NbWTi2O8 (P2/m)

The starting structure is that of TiO2 (P4_2/mnm), with 1/4 of the Ti replaced by W and 1/4 of the Ti replaced by Nb in one ordered arrangement.

How was it computed?
The geometry is from PBEsol (Quantum ESPRESSO, 50 Ry cutoff) under symmetry constraints. Values from the machine-learned potential PET-OMAD-S follow a separate relaxation.

Computing times, on virtual CPUs of a shared server
Method | k-points | One run
PBEsol (Quantum ESPRESSO) | 6×10×3 | 2.4 min on 8 CPUs
TPSS (VASP) | 6×10×3 | not given
PET-OMAD-S | n/a | under 1 s on 1 CPU
One run is the wall time to compute the 12-atom cell from scratch, at fixed geometry with those k-points, plus any analysis of its bands, orbitals and charges, which differs between methods.

The density of states is a broadened average over interpolated bands, and can be 20% or more from the value at the Fermi level itself.

Where are the atoms?
The crystal is monoclinic (P2/m). Its primitive cell in fractional coordinates:
a, b, c = 4.752, 2.889, 9.508 Å; α, β, γ = 90°, 88.3°, 90°
O 0.7092 0.5 0.1033
O 0.7969 0 0.8533
O 0.2031 0 0.1467
O 0.2908 0.5 0.8967
O 0.709 0.5 0.6054
O 0.8016 0 0.347
O 0.1984 0 0.653
O 0.291 0.5 0.3946
Ti 0.9988 0.5 0.7496
Ti 0.0012 0.5 0.2504
Nb 0.5 0 0.5
W 0.5 0 0

What does the calculation predict?
Method | Formation energy (eV/atom) | Volume per atom (Å³) | Bulk modulus (GPa) | Density of states within 0.4 eV of E_F (states/eV per atom)
PBEsol | −2.693 | 10.87 | n/a | 0.49
PET-OMAD-S | n/a | 10.88 | 231 | n/a

It has no band gap in PBEsol, and the states at the Fermi level are mainly Ti d and W d.

What is known of its stability?
At 0 K, PET-OMAD-S finds it unstable, with imaginary vibration in a supercell of 48 atoms (down to 263i cm⁻¹).